Relaxed structures: Hf4CN3

In Hf4CN3, one N atom in 12 (site 1 of 2) was replaced by B, O or P. All runs used one cell of 32 atoms, in which the atoms and the lattice relaxed.

Hf4CN3 (R-3m), relaxed in r2SCAN (VASP):
{"group": "R-3m", "cell": {"a": 3.213, "c": 31.485}, "sites": [["C", "3a", 0, 0, 0], ["Hf", "6c", 0, 0, 0.1259], ["Hf", "6c", 0, 0, 0.3744], ["N", "3b", 0, 0, 0.5], ["N", "6c", 0, 0, 0.2485]]}

B substituting for N (site 1 of 2) in Hf4CN3 (R-3m), 1 in 12, relaxed in r2SCAN (VASP):
{"group": "R3m", "cell": {"a": 6.457, "c": 31.578}, "sites": [["B", "3a", 0, 0, 0.7511], ["C", "3a", 0, 0, 0.9989], ["C", "9b", 0.0022, 0.5011, 0.9993], ["Hf", "3a", 0, 0, 0.1257], ["Hf", "3a", 0, 0, 0.3741], ["Hf", "3a", 0, 0, 0.6256], ["Hf", "3a", 0, 0, 0.8744], ["Hf", "9b", 0.0006, 0.5003, 0.8747], ["Hf", "9b", 0.1668, 0.3337, 0.9588], ["Hf", "9b", 0.1671, 0.3343, 0.4586], ["Hf", "9b", 0.1673, 0.3345, 0.7079], ["N", "3a", 0, 0, 0.2483], ["N", "3a", 0, 0, 0.5016], ["N", "9b", 0.0005, 0.5002, 0.2484], ["N", "9b", 0.167, 0.334, 0.085], ["N", "9b", 0.1685, 0.337, 0.834]]}

B substituting for N (site 1 of 2) in Hf4CN3 (R-3m), 1 in 12, relaxed in PBEsol (Quantum ESPRESSO):
{"group": "R3m", "cell": {"a": 6.433, "c": 31.448}, "sites": [["B", "3a", 0, 0, 0.751], ["C", "3a", 0, 0, 0.999], ["C", "9b", 0.0019, 0.501, 0.9994], ["Hf", "3a", 0, 0, 0.1256], ["Hf", "3a", 0, 0, 0.3744], ["Hf", "3a", 0, 0, 0.6254], ["Hf", "3a", 0, 0, 0.8744], ["Hf", "9b", 0.0006, 0.5003, 0.1255], ["Hf", "9b", 0.0006, 0.5003, 0.8748], ["Hf", "9b", 0.1669, 0.3338, 0.9585], ["Hf", "9b", 0.1678, 0.3355, 0.7079], ["N", "3a", 0, 0, 0.2485], ["N", "3a", 0, 0, 0.5015], ["N", "9b", 0.0004, 0.5002, 0.2486], ["N", "9b", 0.1669, 0.3338, 0.0848], ["N", "9b", 0.1682, 0.3363, 0.8339]]}

O substituting for N (site 1 of 2) in Hf4CN3 (R-3m), 1 in 12, relaxed in r2SCAN (VASP):
{"group": "R3m", "cell": {"a": 6.429, "c": 31.512}, "sites": [["C", "3a", 0, 0, 0.0003], ["C", "9b", 0.0008, 0.5004, 0.9998], ["Hf", "3a", 0, 0, 0.1258], ["Hf", "3a", 0, 0, 0.3743], ["Hf", "3a", 0, 0, 0.6255], ["Hf", "3a", 0, 0, 0.8742], ["Hf", "9b", 0.0029, 0.5015, 0.1261], ["Hf", "9b", 0.0071, 0.5035, 0.6266], ["Hf", "9b", 0.1668, 0.3336, 0.7077], ["Hf", "9b", 0.1735, 0.3469, 0.2064], ["N", "3a", 0, 0, 0.4988], ["N", "3a", 0, 0, 0.7521], ["N", "9b", 0.0007, 0.5004, 0.7516], ["N", "9b", 0.1678, 0.3355, 0.8336], ["N", "9b", 0.1678, 0.3357, 0.5821], ["O", "3a", 0, 0, 0.2471]]}

O substituting for N (site 1 of 2) in Hf4CN3 (R-3m), 1 in 12, relaxed in PBEsol (Quantum ESPRESSO):
{"group": "R3m", "cell": {"a": 6.406, "c": 31.378}, "sites": [["C", "3a", 0, 0, 0.9998], ["C", "9b", 0.167, 0.3341, 0.3335], ["Hf", "3a", 0, 0, 0.1257], ["Hf", "3a", 0, 0, 0.3747], ["Hf", "3a", 0, 0, 0.6255], ["Hf", "3a", 0, 0, 0.8743], ["Hf", "9b", 0.0001, 0.5001, 0.6254], ["Hf", "9b", 0.0112, 0.5056, 0.1267], ["Hf", "9b", 0.1676, 0.3353, 0.2074], ["Hf", "9b", 0.17, 0.3399, 0.707], ["N", "3a", 0, 0, 0.2482], ["N", "3a", 0, 0, 0.5008], ["N", "9b", 0.0015, 0.5008, 0.7511], ["N", "9b", 0.0017, 0.5008, 0.4997], ["N", "9b", 0.1669, 0.3338, 0.5819], ["O", "3a", 0, 0, 0.7525]]}

P substituting for N (site 1 of 2) in Hf4CN3 (R-3m), 1 in 12, relaxed in r2SCAN (VASP):
{"group": "R3m", "cell": {"a": 6.493, "c": 31.866}, "sites": [["C", "3a", 0, 0, 0.9973], ["C", "9b", 0.0019, 0.5009, 0.9989], ["Hf", "3a", 0, 0, 0.1258], ["Hf", "3a", 0, 0, 0.374], ["Hf", "3a", 0, 0, 0.6252], ["Hf", "3a", 0, 0, 0.8743], ["Hf", "9b", 0.0217, 0.5109, 0.1285], ["Hf", "9b", 0.1674, 0.3347, 0.9581], ["Hf", "9b", 0.1677, 0.3353, 0.2081], ["Hf", "9b", 0.1733, 0.3467, 0.7051], ["N", "3a", 0, 0, 0.2481], ["N", "3a", 0, 0, 0.5042], ["N", "9b", 0.0019, 0.501, 0.7513], ["N", "9b", 0.1676, 0.3351, 0.5818], ["N", "9b", 0.1684, 0.3367, 0.8347], ["P", "3a", 0, 0, 0.7515]]}

P substituting for N (site 1 of 2) in Hf4CN3 (R-3m), 1 in 12, relaxed in PBEsol (Quantum ESPRESSO):
{"group": "R3m", "cell": {"a": 6.468, "c": 31.722}, "sites": [["C", "3a", 0, 0, 0.9972], ["C", "9b", 0.0017, 0.5009, 0.999], ["Hf", "3a", 0, 0, 0.1257], ["Hf", "3a", 0, 0, 0.3743], ["Hf", "3a", 0, 0, 0.625], ["Hf", "3a", 0, 0, 0.8744], ["Hf", "9b", 0.0199, 0.51, 0.1286], ["Hf", "9b", 0.1672, 0.3344, 0.2083], ["Hf", "9b", 0.1675, 0.3349, 0.9579], ["Hf", "9b", 0.1736, 0.3473, 0.7051], ["N", "3a", 0, 0, 0.2483], ["N", "3a", 0, 0, 0.5038], ["N", "9b", 0.001, 0.5005, 0.7513], ["N", "9b", 0.1673, 0.3346, 0.582], ["N", "9b", 0.1682, 0.3365, 0.8345], ["P", "3a", 0, 0, 0.7512]]}
